Relaxed structures: CuInBr4

Biaxial strain was applied to CuInBr4 in the (100) plane. Positive strain is tensile. Indices refer to the conventional cell of the ordered crystal (C2/m). On the hexagonal axes of the simpler crystal in which Cu and In aren't told apart, (100) is of the type {0001}. The atoms and the rest of the lattice relaxed, so that the only stress is the imposed one.

CuInBr4 (C2/m), -2.4% biaxial strain in the (100) plane, relaxed in r2SCAN+D3(BJ) (VASP):
{"group": "C2/m", "cell": {"a": 12.837, "b": 3.786, "c": 6.478, "beta": 99.58}, "sites": [["Br", "4i", 0.1171, 0, 0.3715], ["Br", "4i", 0.1271, 0.5, 0.8709], ["Cu", "2d", 0, 0.5, 0.5], ["In", "2a", 0, 0, 0]]}

CuInBr4 (C2/m), -2.4% biaxial strain in the (100) plane, relaxed in rev-vdW-DF2 (VASP):
{"group": "C2/m", "cell": {"a": 12.812, "b": 3.81, "c": 6.524, "beta": 99.64}, "sites": [["Br", "4i", 0.1181, 0, 0.3729], ["Br", "4i", 0.1288, 0.5, 0.8702], ["Cu", "2d", 0, 0.5, 0.5], ["In", "2a", 0, 0, 0]]}

CuInBr4 (C2/m), -1.2% biaxial strain in the (100) plane, relaxed in r2SCAN+D3(BJ) (VASP):
{"group": "C2/m", "cell": {"a": 12.748, "b": 3.833, "c": 6.557, "beta": 99.89}, "sites": [["Br", "4i", 0.1164, 0, 0.3706], ["Br", "4i", 0.1265, 0.5, 0.8714], ["Cu", "2d", 0, 0.5, 0.5], ["In", "2a", 0, 0, 0]]}

CuInBr4 (C2/m), -1.2% biaxial strain in the (100) plane, relaxed in rev-vdW-DF2 (VASP):
{"group": "C2/m", "cell": {"a": 12.716, "b": 3.856, "c": 6.604, "beta": 99.97}, "sites": [["Br", "4i", 0.1176, 0, 0.3721], ["Br", "4i", 0.1282, 0.5, 0.8705], ["Cu", "2d", 0, 0.5, 0.5], ["In", "2a", 0, 0, 0]]}

CuInBr4 (C2/m), -1.2% biaxial strain in the (100) plane, relaxed in LDA (SIESTA):
{"group": "C2/m", "cell": {"a": 12.272, "b": 3.767, "c": 6.449, "beta": 99.88}, "sites": [["Br", "4i", 0.1204, 0, 0.3768], ["Br", "4i", 0.1315, 0.5, 0.8668], ["Cu", "2d", 0, 0.5, 0.5], ["In", "2a", 0, 0, 0]]}

CuInBr4 (C2/m), +1.2% biaxial strain in the (100) plane, relaxed in r2SCAN+D3(BJ) (VASP):
{"group": "C2/m", "cell": {"a": 12.562, "b": 3.926, "c": 6.717, "beta": 100.41}, "sites": [["Br", "4i", 0.1151, 0, 0.3684], ["Br", "4i", 0.1255, 0.5, 0.8727], ["Cu", "2d", 0, 0.5, 0.5], ["In", "2a", 0, 0, 0]]}

CuInBr4 (C2/m), +1.2% biaxial strain in the (100) plane, relaxed in rev-vdW-DF2 (VASP):
{"group": "C2/m", "cell": {"a": 12.521, "b": 3.95, "c": 6.765, "beta": 100.55}, "sites": [["Br", "4i", 0.1165, 0, 0.3702], ["Br", "4i", 0.1271, 0.5, 0.8713], ["Cu", "2d", 0, 0.5, 0.5], ["In", "2a", 0, 0, 0]]}

CuInBr4 (C2/m), +1.2% biaxial strain in the (100) plane, relaxed in LDA (SIESTA):
{"group": "C2/m", "cell": {"a": 12.045, "b": 3.859, "c": 6.605, "beta": 100.57}, "sites": [["Br", "4i", 0.1196, 0, 0.3755], ["Br", "4i", 0.1305, 0.5, 0.8672], ["Cu", "2d", 0, 0.5, 0.5], ["In", "2a", 0, 0, 0]]}

CuInBr4 (C2/m), +2.4% biaxial strain in the (100) plane, relaxed in r2SCAN+D3(BJ) (VASP):
{"group": "C2/m", "cell": {"a": 12.463, "b": 3.972, "c": 6.796, "beta": 100.67}, "sites": [["Br", "4i", 0.1144, 0, 0.3674], ["Br", "4i", 0.1252, 0.5, 0.8738], ["Cu", "2d", 0, 0.5, 0.5], ["In", "2a", 0, 0, 0]]}

CuInBr4 (C2/m), +2.4% biaxial strain in the (100) plane, relaxed in rev-vdW-DF2 (VASP):
{"group": "C2/m", "cell": {"a": 12.423, "b": 3.997, "c": 6.845, "beta": 100.8}, "sites": [["Br", "4i", 0.1158, 0, 0.3693], ["Br", "4i", 0.1268, 0.5, 0.8722], ["Cu", "2d", 0, 0.5, 0.5], ["In", "2a", 0, 0, 0]]}

CuInBr4 (C2/m), +2.4% biaxial strain in the (100) plane, other dimensions held, relaxed in r2SCAN+D3(BJ) (VASP):
{"group": "C2/m", "cell": {"a": 12.665, "b": 3.972, "c": 6.796, "beta": 100.4}, "sites": [["Br", "4i", 0.1125, 0, 0.3665], ["Br", "4i", 0.1239, 0.5, 0.8739], ["Cu", "2d", 0, 0.5, 0.5], ["In", "2a", 0, 0, 0]]}

CuInBr4 (C2/m), +2.4% biaxial strain in the (100) plane, other dimensions held, relaxed in rev-vdW-DF2 (VASP):
{"group": "C2/m", "cell": {"a": 12.628, "b": 3.997, "c": 6.845, "beta": 100.52}, "sites": [["Br", "4i", 0.1139, 0, 0.3683], ["Br", "4i", 0.1254, 0.5, 0.8724], ["Cu", "2d", 0, 0.5, 0.5], ["In", "2a", 0, 0, 0]]}

CuInBr4 (C2/m), +2.4% biaxial strain in the (100) plane, other dimensions held, relaxed in LDA (SIESTA):
{"group": "C2/m", "cell": {"a": 12.17, "b": 3.905, "c": 6.683, "beta": 100.49}, "sites": [["Br", "4i", 0.1168, 0, 0.3732], ["Br", "4i", 0.1283, 0.5, 0.8673], ["Cu", "2d", 0, 0.5, 0.5], ["In", "2a", 0, 0, 0]]}
